Crystal record: In5GaAs2Sb4 (C2)

The starting structure is that of InSb (F-43m), with 1/6 of the In replaced by Ga and 1/3 of the Sb replaced by As in one ordered arrangement.

r2SCAN: meta-GGA DFT (our DFT code), gave the structure
HISS: hybrid DFT (our DFT code), at the r2SCAN geometry
PBEsol: plane-wave DFT (our DFT code), relaxed for itself

Computing times, on virtual CPUs of a shared Intel Xeon server
Method | k-points | One run
r2SCAN (our DFT code) | 5×5×3 | 2.8 min on 2 CPUs
r2SCAN (VASP) | 5×5×3 | not given
PBEsol (our DFT code) | 5×5×3 | 2 min on 2 CPUs
r2SCAN+D3(BJ)-ATM (our DFT code) | 5×5×3 | 2.4 min on 1 CPU
HSE06 (our DFT code) | 3×3×2 | 3.4 min on 2 CPUs
HISS (our DFT code) | 3×3×2 | 3.6 min on 2 CPUs
One run is the wall time to compute the 12-atom cell from scratch, at fixed geometry with those k-points, plus any analysis of its bands, orbitals and charges, which differs between methods. Semilocal runs correct the energies, forces and stresses of HSE06 (our DFT code) and HISS (our DFT code) for a coarse k-mesh, and a single run's time leaves them out.

Spin-orbit coupling is left out of the properties listed below, though the crystal holds Sb. The hardness isn't simulated, but is estimated as 0.151 times the shear modulus, by Teter's empirical rule. In tests on known covalent crystals, that was typically within 20% of the measured hardness, and at times 50% off. It leaves out the hardening of real samples by alloying, dopants and other defects. HISS is a doubly range-separated hybrid on PBE, with exact exchange only at middle range.

Band gap (eV): r2SCAN gives 0.00, HISS gives 0.38, PBEsol gives 0.00
Formation energy (eV/atom): r2SCAN gives −0.269, PBEsol gives −0.104
Volume per atom (Å³): r2SCAN gives 31.77, PBEsol gives 31.31
Bulk modulus (GPa): PBEsol gives 48
Vickers hardness estimate (GPa): PBEsol gives 3.5
Harmonic-mean electron mass (m_e): HISS gives 0.027

It has no band gap in r2SCAN.

At 0 K, PBEsol finds no imaginary vibration at the zone centre.

data_In5GaAs2Sb4
_symmetry_space_group_name_H-M 'C2'
_symmetry_Int_Tables_number 5
_cell_length_a 14.19
_cell_length_b 6.323
_cell_length_c 8.955
_cell_angle_alpha 90
_cell_angle_beta 108.36
_cell_angle_gamma 90
loop_
_atom_site_label
_atom_site_fract_x
_atom_site_fract_y
_atom_site_fract_z
Ga1 0 0.312 0
As1 0.001 0.0969 0.7618
In1 0.3424 0.3437 0.166
In2 0 0.3152 0.5
In3 0.1566 0.8447 0.3229
Sb1 0.159 0.565 0.0789
Sb2 0.3342 0.0861 0.4168

Ga has 2 As at 2.53 and 2 Sb at 2.67 Å.